Relaxed structures: Al3GaN4

Hydrostatic pressure was applied to Al3GaN4. The atoms and the lattice relaxed at each pressure.

Al3GaN4 (P3m1), at 1.5 GPa, relaxed in PBE (VASP):
{"group": "P3m1", "cell": {"a": 3.142, "c": 20.264}, "sites": [["Al", "1a", 0, 0, 0.3759], ["Al", "1a", 0, 0, 0.622], ["Al", "1a", 0, 0, 0.8758], ["Al", "1c", "2/3", "1/3", 0.2527], ["Al", "1c", "2/3", "1/3", 0.499], ["Al", "1c", "2/3", "1/3", 0.9989], ["Ga", "1a", 0, 0, 0.1262], ["Ga", "1c", "2/3", "1/3", 0.7494], ["N", "1a", 0, 0, 0.2241], ["N", "1a", 0, 0, 0.4699], ["N", "1a", 0, 0, 0.7161], ["N", "1a", 0, 0, 0.9699], ["N", "1c", "2/3", "1/3", 0.0929], ["N", "1c", "2/3", "1/3", 0.3468], ["N", "1c", "2/3", "1/3", 0.5931], ["N", "1c", "2/3", "1/3", 0.8472]]}

Al3GaN4 (P3m1), at 3 GPa, relaxed in PBE (VASP):
{"group": "P3m1", "cell": {"a": 3.135, "c": 20.209}, "sites": [["Al", "1a", 0, 0, 0.3759], ["Al", "1a", 0, 0, 0.622], ["Al", "1a", 0, 0, 0.8758], ["Al", "1c", "2/3", "1/3", 0.2527], ["Al", "1c", "2/3", "1/3", 0.499], ["Al", "1c", "2/3", "1/3", 0.9989], ["Ga", "1a", 0, 0, 0.1263], ["Ga", "1c", "2/3", "1/3", 0.7494], ["N", "1a", 0, 0, 0.2241], ["N", "1a", 0, 0, 0.4699], ["N", "1a", 0, 0, 0.7161], ["N", "1a", 0, 0, 0.9699], ["N", "1c", "2/3", "1/3", 0.0929], ["N", "1c", "2/3", "1/3", 0.3468], ["N", "1c", "2/3", "1/3", 0.5931], ["N", "1c", "2/3", "1/3", 0.8472]]}

Al3GaN4 (P3m1), at 4.5 GPa, relaxed in PBE (VASP):
{"group": "P3m1", "cell": {"a": 3.127, "c": 20.155}, "sites": [["Al", "1a", 0, 0, 0.3759], ["Al", "1a", 0, 0, 0.622], ["Al", "1a", 0, 0, 0.8758], ["Al", "1c", "2/3", "1/3", 0.2527], ["Al", "1c", "2/3", "1/3", 0.499], ["Al", "1c", "2/3", "1/3", 0.9989], ["Ga", "1a", 0, 0, 0.1263], ["Ga", "1c", "2/3", "1/3", 0.7494], ["N", "1a", 0, 0, 0.2241], ["N", "1a", 0, 0, 0.4699], ["N", "1a", 0, 0, 0.7161], ["N", "1a", 0, 0, 0.9699], ["N", "1c", "2/3", "1/3", 0.093], ["N", "1c", "2/3", "1/3", 0.3468], ["N", "1c", "2/3", "1/3", 0.5931], ["N", "1c", "2/3", "1/3", 0.8472]]}
